Trigonal Li2TlAsI6 from first principles

The starting structure is a calculated one from the Alexandria database (agm004962191).

We optimised the atoms and lattice with plane-wave r2SCAN in our DFT code, keeping the symmetry. We then ran G0W0@PBE (VASP) on the result. For comparison we relaxed it with PBEsol (our DFT code).

Computing times, on virtual CPUs of a shared AMD EPYC server
Method | k-points | One run
r2SCAN (our DFT code) | 4×4×4 | 62 s on 1 CPU
PBEsol (our DFT code) | 4×4×4 | 48 s on 1 CPU
r2SCAN+SOC (our DFT code) | 4×4×4 | 1.8 min on 2 CPUs
MS-B86bl (VASP) | 4×4×4 | not given
DD-r2SCANH (VASP) | 2×2×2 | not given
HSE06 (VASP) | 2×2×2 | not given
G0W0@PBE (VASP) | 3×3×3 | not given
evGW0@r2SCAN (VASP) | 2×2×2 | not given
One run is the wall time to compute the 10-atom cell from scratch, at fixed geometry with those k-points, plus any analysis of its bands, orbitals and charges, which differs between methods. One run of DD-r2SCANH (VASP) leaves out the run for its permittivity. Semilocal runs correct the energies, forces and stresses of HSE06 (VASP) for a coarse k-mesh, and a single run's time leaves them out.

The G0W0@PBE gap is rough, as its basis and k-mesh aren't fully converged. Spin-orbit coupling is left out of the properties listed below, though the crystal holds I and Tl. The formation energy's elemental references include the I2 molecule.

The crystal is trigonal (R-3). Its primitive cell in JSON:
{"lattice_angstrom": [[0.0, 6.3781, 3.6824], [0.0, 0.0, 7.3647], [8.099, 2.126, -3.6824]], "species": ["Li", "Li", "As", "I", "I", "I", "I", "I", "I", "Tl"], "fractional": [[0.8322, 0.3356, 0.5034], [0.1678, 0.6644, 0.4966], [0.5, 0.0, 0.5], [0.2511, 0.1865, 0.295], [0.7489, 0.8135, 0.705], [0.5623, 0.5462, 0.295], [0.4377, 0.4538, 0.705], [0.8915, 0.8574, 0.295], [0.1085, 0.1426, 0.705], [0.0, 0.0, 0.0]]}

Property | r2SCAN | G0W0@PBE | PBEsol
Band gap (eV) | 2.15 | 2.90 | 1.81
Formation energy (eV/atom) | −0.908 | n/a | −0.865
Volume per atom (Å³) | 38.04 | n/a | 35.84
Mean static permittivity | 21.0 | n/a | 17.4

In r2SCAN the valence edge is mainly I p; the conduction edge is mainly As p and I p. The self-consistent evGW0@r2SCAN in the program VASP gives a band gap of 3.22 eV.

At 0 K, r2SCAN finds no imaginary vibration at the zone centre.